Relaxed structures: BaNi2GeSn

A uniaxial stress strained BaNi2GeSn along [110]. Positive strain is tensile. The atoms and the rest of the lattice relaxed, so that the only stress is the imposed one.

BaNi2GeSn (I4mm), +1% uniaxial strain along [110], relaxed in PBE (GPAW):
{"group": "Fmm2", "cell": {"a": 6.183, "b": 6.285, "c": 11.466}, "sites": [["Ba", "4a", 0, 0, 0.0064], ["Ge", "4a", 0, 0, 0.6631], ["Ni", "8b", 0.25, 0.25, 0.2401], ["Sn", "4a", 0, 0, 0.3503]]}

BaNi2GeSn (I4mm), +2% uniaxial strain along [110], relaxed in PBE (GPAW):
{"group": "Fmm2", "cell": {"a": 6.14, "b": 6.347, "c": 11.452}, "sites": [["Ba", "4a", 0, 0, 0.0063], ["Ge", "4a", 0, 0, 0.6636], ["Ni", "8b", 0.25, 0.25, 0.2401], ["Sn", "4a", 0, 0, 0.35]]}

BaNi2GeSn (I4mm), +3% uniaxial strain along [110], relaxed in PBE (GPAW):
{"group": "Fmm2", "cell": {"a": 6.093, "b": 6.41, "c": 11.449}, "sites": [["Ba", "4a", 0, 0, 0.0063], ["Ge", "4a", 0, 0, 0.6641], ["Ni", "8b", 0.25, 0.25, 0.24], ["Sn", "4a", 0, 0, 0.3495]]}

BaNi2GeSn (I4mm), +3% uniaxial strain along [110], other dimensions held, relaxed in PBE (GPAW):
{"group": "Fmm2", "cell": {"a": 6.223, "b": 6.41, "c": 11.489}, "sites": [["Ba", "4a", 0, 0, 0.0059], ["Ge", "4a", 0, 0, 0.6667], ["Ni", "8b", 0.25, 0.25, 0.24], ["Sn", "4a", 0, 0, 0.3474]]}
